Monoclinic Hf3TiRh4Ge4 from first principles

Hf3TiRh4Ge4 was modelled from TiRhSi (Pnma) by replacing 75% of the Ti by Hf in an ordered pattern, then replacing Si by Ge.

How was it computed?
r2SCAN: meta-GGA DFT, gave the structure
HSE06: hybrid DFT, relaxed for itself
PET-OMat-S: machine-learned potential, relaxed for itself

Computing times, on virtual CPUs of a shared AMD EPYC server
Method | k-points | One run
r2SCAN | 5×8×4 | 3 min on 1 CPU
r2SCAN+SOC | 5×8×4 | 2.8 min on 4 CPUs
HSE06 | 5×8×4 | 2.4 min on 8 CPUs
PET-OMat-S | n/a | under 1 s on 1 CPU
One run is the wall time to compute the 12-atom cell from scratch, at fixed geometry with those k-points, plus any analysis of its bands, orbitals and charges, which differs between methods.

HSE06 tends to make a metal's bands too wide and its moments too large, so a GGA is often nearer to measurement. The density of states is a broadened average over interpolated bands, and can be 20% or more from the value at the Fermi level itself.

Where are the atoms?
The crystal is monoclinic (Pm). Its primitive cell in extended XYZ format, in Å:
12
Lattice="-6.4885 0 0.013 0 3.9454 0 0.0148 0 -7.5224" pbc="T T T"
Ge -1.545 0.986 -4.583
Ge -4.879 2.959 -2.861
Ge -1.777 2.959 -0.925
Ge -4.759 0.986 -6.645
Ti -3.08 0.986 -2.33
Hf -3.392 2.959 -5.169
Hf -0.171 2.959 -6.085
Hf -6.33 0.986 -1.451
Rh -2.253 0.986 -7.028
Rh -4.215 2.959 -0.482
Rh -0.922 2.959 -3.244
Rh -5.518 0.986 -4.254

What is known of its stability?
At 0 K, PET-OMat-S finds no imaginary vibration in a supercell of 48 atoms.

What does the calculation predict?
Method | Formation energy (eV/atom) | Volume per atom (Å³) | Bulk modulus (GPa) | Density of states within 0.4 eV of E_F (states/eV per atom)
r2SCAN | −0.905 | 16.05 | n/a | 0.62
HSE06 | −1.025 | 15.99 | n/a | 0.48
PET-OMat-S | −0.859 | 16.34 | 169 | n/a

It has no band gap in r2SCAN, and the states at the Fermi level are mainly Rh d and Hf d. It has none in HSE06 either.